Relaxed structures: ZrHfS2Se2

One point defect at a time was put into ZrHfS2Se2: Zr-on-Hf antisite; S-on-Se antisite; H interstitial. The perfect cell has 24 atoms. Its lattice was held, and the atoms relaxed.

A neutral Zr-on-Hf antisite in ZrHfS2Se2 (P-3m1), 24-atom cell, relaxed in PBE+D3(BJ) (GPAW):
{"group": "P-3m1", "cell": {"a": 7.353, "c": 11.769}, "sites": [["Hf", "3e", 0, 0.5, 0], ["S", "2d", "1/3", "2/3", 0.6221], ["S", "6i", 0.1667, 0.3333, 0.3778], ["Se", "2d", "1/3", "2/3", 0.1363], ["Se", "6i", 0.1675, 0.335, 0.8633], ["Zr", "1a", 0, 0, 0], ["Zr", "1b", 0, 0, 0.5], ["Zr", "3f", 0, 0.5, 0.5]]}

A neutral S-on-Se antisite in ZrHfS2Se2 (P-3m1), 24-atom cell, relaxed in PBE+D3(BJ) (GPAW):
{"group": "P3m1", "cell": {"a": 7.353, "c": 11.769}, "sites": [["Hf", "1b", "1/3", "2/3", 0.999], ["Hf", "3d", 0.331, 0.1655, 0.9979], ["S", "1a", 0, 0, 0.3777], ["S", "1a", 0, 0, 0.8781], ["S", "1c", "2/3", "1/3", 0.622], ["S", "3d", 0.0003, 0.5002, 0.3781], ["S", "3d", 0.1664, 0.3328, 0.6226], ["Se", "1c", "2/3", "1/3", 0.1343], ["Se", "3d", 0.1671, 0.3343, 0.1352], ["Se", "3d", 0.5002, 0.0003, 0.8622], ["Zr", "1b", "1/3", "2/3", 0.5004], ["Zr", "3d", 0.3332, 0.1666, 0.5002]]}

A neutral H interstitial in ZrHfS2Se2 (P-3m1), 24-atom cell, spin-polarized, relaxed in PBE+D3(BJ) (GPAW):
25
Lattice="3.6766 -6.368 0 3.6766 6.368 0 0 0 11.7689" pbc="T T T"
Se 3.728 -4.218 1.563
Se 1.89 -1.034 1.553
Se 5.566 -1.034 1.561
Se 3.729 2.15 1.561
S 5.56 1.085 4.281
S 3.708 -2.087 4.382
S 1.887 1.067 4.382
S 3.739 4.279 4.379
Zr 3.655 -6.305 5.775
Zr 1.884 -3.238 5.775
Zr 3.793 0.064 5.785
Zr 1.883 3.207 5.792
S 1.883 -1.038 7.226
S 3.718 -4.224 7.251
S 5.564 -1.033 7.254
S 3.728 2.147 7.254
H 1.85 -1.057 8.594
Se 3.74 -2.102 10.121
Se 1.89 1.102 10.121
Se 5.567 1.089 10.121
Se 3.717 4.266 10.122
Hf 1.89 -3.16 11.728
Hf 0.049 0.029 11.728
Hf 3.73 0.028 11.726
Hf 1.889 3.211 11.746
